Relaxed structures: CdI2

In CdI2, every I atom was replaced by F, Cl or Br. Each began in the structure of CdI2, and the atoms and the lattice relaxed within its symmetry.

CdI2 (P3m1), relaxed in r2SCAN+D3(BJ)-ATM (our DFT code):
{"group": "P3m1", "cell": {"a": 4.261, "c": 20.896}, "sites": [["Cd", "1a", 0, 0, 0.3332], ["Cd", "1a", 0, 0, 0.9998], ["Cd", "1b", "1/3", "2/3", 0.6665], ["I", "1a", 0, 0, 0.5843], ["I", "1b", "1/3", "2/3", 0.251], ["I", "1b", "1/3", "2/3", 0.9176], ["I", "1c", "2/3", "1/3", 0.082], ["I", "1c", "2/3", "1/3", 0.4154], ["I", "1c", "2/3", "1/3", 0.7487]]}

CdI2 (P3m1), relaxed in LDA (CP2K):
{"group": "P3m1", "cell": {"a": 4.199, "c": 20.147}, "sites": [["Cd", "1a", 0, 0, 0.333], ["Cd", "1a", 0, 0, 0.9999], ["Cd", "1b", "1/3", "2/3", 0.6665], ["I", "1a", 0, 0, 0.5818], ["I", "1b", "1/3", "2/3", 0.2483], ["I", "1b", "1/3", "2/3", 0.9153], ["I", "1c", "2/3", "1/3", 0.0846], ["I", "1c", "2/3", "1/3", 0.4177], ["I", "1c", "2/3", "1/3", 0.7512]]}

CdF2 (P3m1), relaxed in r2SCAN+D3(BJ) (our DFT code):
{"group": "P3m1", "cell": {"a": 3.583, "c": 10.842}, "sites": [["Cd", "1a", 0, 0, 0.3459], ["Cd", "1a", 0, 0, 0.9926], ["Cd", "1b", "1/3", "2/3", 0.6691], ["F", "1a", 0, 0, 0.5822], ["F", "1b", "1/3", "2/3", 0.2567], ["F", "1b", "1/3", "2/3", 0.9054], ["F", "1c", "2/3", "1/3", 0.0729], ["F", "1c", "2/3", "1/3", 0.425], ["F", "1c", "2/3", "1/3", 0.7484]]}

CdF2 (P3m1), relaxed in rVV10 (our DFT code):
{"group": "P3m1", "cell": {"a": 3.626, "c": 11.081}, "sites": [["Cd", "1a", 0, 0, 0.3441], ["Cd", "1a", 0, 0, 0.9944], ["Cd", "1b", "1/3", "2/3", 0.6691], ["F", "1a", 0, 0, 0.5813], ["F", "1b", "1/3", "2/3", 0.2541], ["F", "1b", "1/3", "2/3", 0.9064], ["F", "1c", "2/3", "1/3", 0.0757], ["F", "1c", "2/3", "1/3", 0.424], ["F", "1c", "2/3", "1/3", 0.7492]]}

CdF2 (P3m1), relaxed in r2SCAN+D3(BJ)-ATM (our DFT code):
{"group": "P3m1", "cell": {"a": 3.584, "c": 10.904}, "sites": [["Cd", "1a", 0, 0, 0.3465], ["Cd", "1a", 0, 0, 0.992], ["Cd", "1b", "1/3", "2/3", 0.6691], ["F", "1a", 0, 0, 0.5825], ["F", "1b", "1/3", "2/3", 0.2577], ["F", "1b", "1/3", "2/3", 0.9052], ["F", "1c", "2/3", "1/3", 0.072], ["F", "1c", "2/3", "1/3", 0.4252], ["F", "1c", "2/3", "1/3", 0.748]]}

CdF2 (P3m1), relaxed in HSE06+D3(BJ) (our DFT code):
{"group": "P3m1", "cell": {"a": 3.57, "c": 11.252}, "sites": [["Cd", "1a", 0, 0, 0.347], ["Cd", "1a", 0, 0, 0.991], ["Cd", "1b", "1/3", "2/3", 0.6689], ["F", "1a", 0, 0, 0.5843], ["F", "1b", "1/3", "2/3", 0.2609], ["F", "1b", "1/3", "2/3", 0.9062], ["F", "1c", "2/3", "1/3", 0.0697], ["F", "1c", "2/3", "1/3", 0.4241], ["F", "1c", "2/3", "1/3", 0.7461]]}

CdF2 (P3m1), relaxed in LDA (CP2K):
{"group": "P3m1", "cell": {"a": 3.573, "c": 10.433}, "sites": [["Cd", "1a", 0, 0, 0.3417], ["Cd", "1a", 0, 0, 0.9967], ["Cd", "1b", "1/3", "2/3", 0.6687], ["F", "1a", 0, 0, 0.5799], ["F", "1b", "1/3", "2/3", 0.2502], ["F", "1b", "1/3", "2/3", 0.9072], ["F", "1c", "2/3", "1/3", 0.0791], ["F", "1c", "2/3", "1/3", 0.4237], ["F", "1c", "2/3", "1/3", 0.7511]]}

CdCl2 (P3m1), relaxed in r2SCAN+D3(BJ) (our DFT code):
{"group": "P3m1", "cell": {"a": 3.838, "c": 17.516}, "sites": [["Cd", "1a", 0, 0, 0.3333], ["Cd", "1a", 0, 0, 0.9997], ["Cd", "1b", "1/3", "2/3", 0.6665], ["Cl", "1a", 0, 0, 0.5846], ["Cl", "1b", "1/3", "2/3", 0.2513], ["Cl", "1b", "1/3", "2/3", 0.9178], ["Cl", "1c", "2/3", "1/3", 0.0816], ["Cl", "1c", "2/3", "1/3", 0.4151], ["Cl", "1c", "2/3", "1/3", 0.7483]]}

CdCl2 (P3m1), relaxed in rVV10 (our DFT code):
{"group": "P3m1", "cell": {"a": 3.893, "c": 17.254}, "sites": [["Cd", "1a", 0, 0, 0.0001], ["Cd", "1a", 0, 0, 0.3329], ["Cd", "1b", "1/3", "2/3", 0.6665], ["Cl", "1a", 0, 0, 0.5821], ["Cl", "1b", "1/3", "2/3", 0.2485], ["Cl", "1b", "1/3", "2/3", 0.9157], ["Cl", "1c", "2/3", "1/3", 0.0844], ["Cl", "1c", "2/3", "1/3", 0.4173], ["Cl", "1c", "2/3", "1/3", 0.7508]]}

CdCl2 (P3m1), relaxed in r2SCAN+D3(BJ)-ATM (our DFT code):
{"group": "P3m1", "cell": {"a": 3.841, "c": 17.638}, "sites": [["Cd", "1a", 0, 0, 0.3333], ["Cd", "1a", 0, 0, 0.9997], ["Cd", "1b", "1/3", "2/3", 0.6665], ["Cl", "1a", 0, 0, 0.5852], ["Cl", "1b", "1/3", "2/3", 0.252], ["Cl", "1b", "1/3", "2/3", 0.9184], ["Cl", "1c", "2/3", "1/3", 0.081], ["Cl", "1c", "2/3", "1/3", 0.4146], ["Cl", "1c", "2/3", "1/3", 0.7478]]}

CdCl2 (P3m1), relaxed in HSE06+D3(BJ) (our DFT code):
{"group": "P3m1", "cell": {"a": 3.833, "c": 17.189}, "sites": [["Cd", "1a", 0, 0, 0.333], ["Cd", "1a", 0, 0, 0], ["Cd", "1b", "1/3", "2/3", 0.6665], ["Cl", "1a", 0, 0, 0.5838], ["Cl", "1b", "1/3", "2/3", 0.2502], ["Cl", "1b", "1/3", "2/3", 0.9172], ["Cl", "1c", "2/3", "1/3", 0.0827], ["Cl", "1c", "2/3", "1/3", 0.4157], ["Cl", "1c", "2/3", "1/3", 0.7492]]}

CdCl2 (P3m1), relaxed in LDA (CP2K):
{"group": "P3m1", "cell": {"a": 3.809, "c": 16.724}, "sites": [["Cd", "1a", 0, 0, 0.0001], ["Cd", "1a", 0, 0, 0.3329], ["Cd", "1b", "1/3", "2/3", 0.6665], ["Cl", "1a", 0, 0, 0.5813], ["Cl", "1b", "1/3", "2/3", 0.2477], ["Cl", "1b", "1/3", "2/3", 0.9149], ["Cl", "1c", "2/3", "1/3", 0.0853], ["Cl", "1c", "2/3", "1/3", 0.4181], ["Cl", "1c", "2/3", "1/3", 0.7517]]}

CdBr2 (P3m1), relaxed in r2SCAN+D3(BJ) (our DFT code):
{"group": "P3m1", "cell": {"a": 3.989, "c": 18.921}, "sites": [["Br", "1a", 0, 0, 0.5838], ["Br", "1b", "1/3", "2/3", 0.2505], ["Br", "1b", "1/3", "2/3", 0.9171], ["Br", "1c", "2/3", "1/3", 0.0825], ["Br", "1c", "2/3", "1/3", 0.4158], ["Br", "1c", "2/3", "1/3", 0.7491], ["Cd", "1a", 0, 0, 0.3332], ["Cd", "1a", 0, 0, 0.9998], ["Cd", "1b", "1/3", "2/3", 0.6665]]}

CdBr2 (P3m1), relaxed in rVV10 (our DFT code):
{"group": "P3m1", "cell": {"a": 4.05, "c": 18.647}, "sites": [["Br", "1a", 0, 0, 0.5811], ["Br", "1b", "1/3", "2/3", 0.2474], ["Br", "1b", "1/3", "2/3", 0.9147], ["Br", "1c", "2/3", "1/3", 0.0855], ["Br", "1c", "2/3", "1/3", 0.4183], ["Br", "1c", "2/3", "1/3", 0.7519], ["Cd", "1a", 0, 0, 0.0001], ["Cd", "1a", 0, 0, 0.3328], ["Cd", "1b", "1/3", "2/3", 0.6664]]}

CdBr2 (P3m1), relaxed in r2SCAN+D3(BJ)-ATM (our DFT code):
{"group": "P3m1", "cell": {"a": 3.993, "c": 19.045}, "sites": [["Br", "1a", 0, 0, 0.5844], ["Br", "1b", "1/3", "2/3", 0.251], ["Br", "1b", "1/3", "2/3", 0.9177], ["Br", "1c", "2/3", "1/3", 0.082], ["Br", "1c", "2/3", "1/3", 0.4152], ["Br", "1c", "2/3", "1/3", 0.7486], ["Cd", "1a", 0, 0, 0.3331], ["Cd", "1a", 0, 0, 0.9998], ["Cd", "1b", "1/3", "2/3", 0.6665]]}

CdBr2 (P3m1), relaxed in HSE06+D3(BJ) (our DFT code):
{"group": "P3m1", "cell": {"a": 3.966, "c": 18.484}, "sites": [["Br", "1a", 0, 0, 0.5823], ["Br", "1b", "1/3", "2/3", 0.2487], ["Br", "1b", "1/3", "2/3", 0.9158], ["Br", "1c", "2/3", "1/3", 0.0842], ["Br", "1c", "2/3", "1/3", 0.4172], ["Br", "1c", "2/3", "1/3", 0.7507], ["Cd", "1a", 0, 0, 0], ["Cd", "1a", 0, 0, 0.3329], ["Cd", "1b", "1/3", "2/3", 0.6665]]}

CdBr2 (P3m1), relaxed in LDA (CP2K):
{"group": "P3m1", "cell": {"a": 3.948, "c": 18.24}, "sites": [["Br", "1a", 0, 0, 0.5812], ["Br", "1b", "1/3", "2/3", 0.2475], ["Br", "1b", "1/3", "2/3", 0.9147], ["Br", "1c", "2/3", "1/3", 0.0854], ["Br", "1c", "2/3", "1/3", 0.4182], ["Br", "1c", "2/3", "1/3", 0.7518], ["Cd", "1a", 0, 0, 0.0001], ["Cd", "1a", 0, 0, 0.3329], ["Cd", "1b", "1/3", "2/3", 0.6665]]}
